Relaxed structures: Hf2Nb2WC5

In Hf2Nb2WC5, one C atom in 20 (next to 6 Hf) was replaced by Si, P or Ge. All runs used one cell of 40 atoms, in which the atoms and the lattice relaxed.

Hf2Nb2WC5 (R3m), relaxed in r2SCAN+SOC:
{"group": "R3m", "cell": {"a": 3.194, "c": 39.003}, "sites": [["C", "3a", 0, 0, 0.0021], ["C", "3a", 0, 0, 0.1962], ["C", "3a", 0, 0, 0.4017], ["C", "3a", 0, 0, 0.5991], ["C", "3a", 0, 0, 0.8009], ["Hf", "3a", 0, 0, 0.3008], ["Hf", "3a", 0, 0, 0.8981], ["Nb", "3a", 0, 0, 0.1008], ["Nb", "3a", 0, 0, 0.7019], ["W", "3a", 0, 0, 0.4985]]}

Si substituting for C (next to 6 Hf) in Hf2Nb2WC5 (R3m), 1 in 20, relaxed in r2SCAN:
{"group": "R3m", "cell": {"a": 6.44, "c": 39.446}, "sites": [["C", "3a", 0, 0, 0.0976], ["C", "3a", 0, 0, 0.3071], ["C", "3a", 0, 0, 0.4959], ["C", "3a", 0, 0, 0.7018], ["C", "9b", 0.0009, 0.5004, 0.9008], ["C", "9b", 0.0018, 0.5009, 0.6993], ["C", "9b", 0.0031, 0.5016, 0.0979], ["C", "9b", 0.0036, 0.5018, 0.304], ["C", "9b", 0.1677, 0.3355, 0.8301], ["Hf", "3a", 0, 0, 0.2], ["Hf", "3a", 0, 0, 0.5994], ["Hf", "9b", 0.0128, 0.5064, 0.1962], ["Hf", "9b", 0.1735, 0.347, 0.9389], ["Nb", "3a", 0, 0, 0.3968], ["Nb", "3a", 0, 0, 0.7974], ["Nb", "9b", 0.0027, 0.5013, 0.7972], ["Nb", "9b", 0.0049, 0.5024, 0.4001], ["Si", "3a", 0, 0, 0.9008], ["W", "3a", 0, 0, 0.0053], ["W", "9b", 0.1825, 0.3651, 0.3349]]}

Si substituting for C (next to 6 Hf) in Hf2Nb2WC5 (R3m), 1 in 20, relaxed in PBEsol:
{"group": "R3m", "cell": {"a": 6.393, "c": 39.189}, "sites": [["C", "3a", 0, 0, 0.2985], ["C", "3a", 0, 0, 0.5043], ["C", "3a", 0, 0, 0.6926], ["C", "3a", 0, 0, 0.9025], ["C", "9b", 0.002, 0.501, 0.5033], ["C", "9b", 0.1668, 0.3336, 0.634], ["C", "9b", 0.1671, 0.3342, 0.4325], ["C", "9b", 0.1678, 0.3357, 0.0292], ["C", "9b", 0.168, 0.336, 0.2354], ["Hf", "3a", 0, 0, 0.3998], ["Hf", "3a", 0, 0, 0.8001], ["Hf", "9b", 0.0145, 0.5072, 0.3945], ["Hf", "9b", 0.1735, 0.3471, 0.1373], ["Nb", "3a", 0, 0, 0.2029], ["Nb", "3a", 0, 0, 0.602], ["Nb", "9b", 0.1682, 0.3365, 0.5362], ["Nb", "9b", 0.1684, 0.3369, 0.9337], ["Si", "3a", 0, 0, 0.0992], ["W", "3a", 0, 0, 0.9958], ["W", "9b", 0.0254, 0.5127, 0.9981]]}

P substituting for C (next to 6 Hf) in Hf2Nb2WC5 (R3m), 1 in 20, relaxed in r2SCAN:
{"group": "R3m", "cell": {"a": 6.439, "c": 39.359}, "sites": [["C", "3a", 0, 0, 0.2979], ["C", "3a", 0, 0, 0.504], ["C", "3a", 0, 0, 0.6929], ["C", "3a", 0, 0, 0.9024], ["C", "9b", 0.0013, 0.5007, 0.5028], ["C", "9b", 0.1671, 0.3341, 0.4326], ["C", "9b", 0.1677, 0.3354, 0.6342], ["C", "9b", 0.1677, 0.3354, 0.0297], ["C", "9b", 0.1684, 0.3368, 0.2355], ["Hf", "3a", 0, 0, 0.4004], ["Hf", "3a", 0, 0, 0.8002], ["Hf", "9b", 0.0129, 0.5065, 0.3946], ["Hf", "9b", 0.1728, 0.3455, 0.1371], ["Nb", "3a", 0, 0, 0.2023], ["Nb", "3a", 0, 0, 0.6034], ["Nb", "9b", 0.1678, 0.3357, 0.536], ["Nb", "9b", 0.1685, 0.3371, 0.9328], ["P", "3a", 0, 0, 0.0992], ["W", "3a", 0, 0, 0.9951], ["W", "9b", 0.0337, 0.5168, 0.9989]]}

P substituting for C (next to 6 Hf) in Hf2Nb2WC5 (R3m), 1 in 20, relaxed in PBEsol:
{"group": "R3m", "cell": {"a": 6.391, "c": 39.086}, "sites": [["C", "3a", 0, 0, 0.2984], ["C", "3a", 0, 0, 0.5042], ["C", "3a", 0, 0, 0.6926], ["C", "3a", 0, 0, 0.9025], ["C", "9b", 0.0013, 0.5007, 0.503], ["C", "9b", 0.1668, 0.3337, 0.6341], ["C", "9b", 0.167, 0.3341, 0.4326], ["C", "9b", 0.1672, 0.3344, 0.0295], ["C", "9b", 0.168, 0.336, 0.2354], ["Hf", "3a", 0, 0, 0.3995], ["Hf", "3a", 0, 0, 0.8004], ["Hf", "9b", 0.0133, 0.5066, 0.3948], ["Hf", "9b", 0.173, 0.346, 0.137], ["Nb", "3a", 0, 0, 0.2027], ["Nb", "3a", 0, 0, 0.602], ["Nb", "9b", 0.1678, 0.3357, 0.9334], ["Nb", "9b", 0.1679, 0.3359, 0.536], ["P", "3a", 0, 0, 0.0992], ["W", "3a", 0, 0, 0.9964], ["W", "9b", 0.0257, 0.5128, 0.9984]]}

Ge substituting for C (next to 6 Hf) in Hf2Nb2WC5 (R3m), 1 in 20, relaxed in r2SCAN:
{"group": "R3m", "cell": {"a": 6.448, "c": 39.478}, "sites": [["C", "3a", 0, 0, 0.0975], ["C", "3a", 0, 0, 0.3073], ["C", "3a", 0, 0, 0.4957], ["C", "3a", 0, 0, 0.7019], ["C", "9b", 0.0009, 0.5005, 0.9008], ["C", "9b", 0.0018, 0.5009, 0.6993], ["C", "9b", 0.0032, 0.5016, 0.0978], ["C", "9b", 0.0039, 0.502, 0.304], ["C", "9b", 0.1677, 0.3353, 0.8301], ["Ge", "3a", 0, 0, 0.9009], ["Hf", "3a", 0, 0, 0.2001], ["Hf", "3a", 0, 0, 0.5992], ["Hf", "9b", 0.0142, 0.5071, 0.1957], ["Hf", "9b", 0.1742, 0.3483, 0.9393], ["Nb", "3a", 0, 0, 0.3967], ["Nb", "3a", 0, 0, 0.7973], ["Nb", "9b", 0.0031, 0.5016, 0.7971], ["Nb", "9b", 0.0045, 0.5022, 0.4002], ["W", "3a", 0, 0, 0.0055], ["W", "9b", 0.1829, 0.3658, 0.3349]]}

Ge substituting for C (next to 6 Hf) in Hf2Nb2WC5 (R3m), 1 in 20, relaxed in PBEsol:
{"group": "R3m", "cell": {"a": 6.4, "c": 39.22}, "sites": [["C", "3a", 0, 0, 0.2984], ["C", "3a", 0, 0, 0.5046], ["C", "3a", 0, 0, 0.6923], ["C", "3a", 0, 0, 0.9026], ["C", "9b", 0.0019, 0.5009, 0.5034], ["C", "9b", 0.1668, 0.3337, 0.634], ["C", "9b", 0.1671, 0.3342, 0.4325], ["C", "9b", 0.168, 0.336, 0.2354], ["C", "9b", 0.168, 0.3361, 0.0292], ["Ge", "3a", 0, 0, 0.0992], ["Hf", "3a", 0, 0, 0.4], ["Hf", "3a", 0, 0, 0.8], ["Hf", "9b", 0.0159, 0.5079, 0.3941], ["Hf", "9b", 0.1742, 0.3484, 0.1377], ["Nb", "3a", 0, 0, 0.203], ["Nb", "3a", 0, 0, 0.6022], ["Nb", "9b", 0.1684, 0.3367, 0.9336], ["Nb", "9b", 0.1684, 0.3368, 0.5363], ["W", "3a", 0, 0, 0.9956], ["W", "9b", 0.0263, 0.5131, 0.998]]}

Ge substituting for C (next to 6 Hf) in Hf2Nb2WC5 (R3m), 1 in 20, relaxed in r2SCAN+SOC:
{"group": "R3m", "cell": {"a": 6.446, "c": 39.463}, "sites": [["C", "3a", 0, 0, 0.298], ["C", "3a", 0, 0, 0.5043], ["C", "3a", 0, 0, 0.6927], ["C", "3a", 0, 0, 0.9024], ["C", "9b", 0.002, 0.501, 0.5032], ["C", "9b", 0.1671, 0.3342, 0.4325], ["C", "9b", 0.1676, 0.3351, 0.634], ["C", "9b", 0.1683, 0.3365, 0.2355], ["C", "9b", 0.1686, 0.3372, 0.0294], ["Ge", "3a", 0, 0, 0.0991], ["Hf", "3a", 0, 0, 0.4008], ["Hf", "3a", 0, 0, 0.7999], ["Hf", "9b", 0.0151, 0.5076, 0.394], ["Hf", "9b", 0.1738, 0.3475, 0.1376], ["Nb", "3a", 0, 0, 0.2026], ["Nb", "3a", 0, 0, 0.6034], ["Nb", "9b", 0.1683, 0.3365, 0.5363], ["Nb", "9b", 0.1689, 0.3378, 0.9332], ["W", "3a", 0, 0, 0.9945], ["W", "9b", 0.0333, 0.5166, 0.9985]]}
